Computed properties of Pb2ZnS3 (P-3m1)

The starting structure is that of PbS (Fm-3m), with 1/3 of the Pb replaced by Zn in one ordered arrangement.

How was it computed?
VASP relaxed the cell in PBE, with PBE PAW potentials (S, Zn, Pb_d), a 450 eV cutoff, Gaussian smearing of 0.02 eV. That geometry also served for the hybrid HSE06@PBE (GPAW) and the hybrid PBE0 (VASP). A copy was also relaxed with the machine-learned potential MACE-MPA-0.

Computing times, on virtual CPUs of a shared server
Method | k-points | One run
PBE (VASP) | 7×7×1 | not given
HSE06@PBE (GPAW) | 4×4×1 | 95 s on 4 CPUs
PBE0 (VASP) | 4×4×1 | not given
MACE-MPA-0 | n/a | under 1 s on 1 CPU
One run is the wall time to compute the 12-atom cell from scratch, at fixed geometry with those k-points, plus any analysis of its bands, orbitals and charges, which differs between methods.

A machine-learned potential finds that this structure, once disturbed, distorts and gains at least 91 meV per atom. Spin-orbit coupling is left out of the properties listed below, though the crystal holds Pb. The formation energy's elemental references include the S8 molecule.

Where are the atoms?
The crystal is trigonal (P-3m1). Its primitive cell in POSCAR format:
Pb2ZnS3
1.0
4.0122 0 0
-2.0061 3.4747 0
0 0 20.069
S Zn Pb
6 2 4
Direct
0.6667 0.3333 0.3176
0.3333 0.6667 0.1339
0 0 0
0.6667 0.3333 0.8661
0.3333 0.6667 0.6824
0 0 0.5
0.6667 0.3333 0.0694
0.3333 0.6667 0.9306
0.3333 0.6667 0.4088
0 0 0.2264
0 0 0.7736
0.6667 0.3333 0.5912

Zn has 6 S at 2.65 to 2.70 Å; Pb has 6 S at 2.95 to 2.97 Å.

What does the calculation predict?
Property | PBE | HSE06@PBE | MACE-MPA-0 | PBE0
Band gap (eV) | 0.14 | 0.47 | n/a | 1.19
Formation energy (eV/atom) | −0.457 | n/a | −0.458 | n/a
Volume per atom (Å³) | 23.32 | n/a | 23.30 | n/a

What is known of its stability?
At 0 K, MACE-MPA-0 finds it unstable against strain.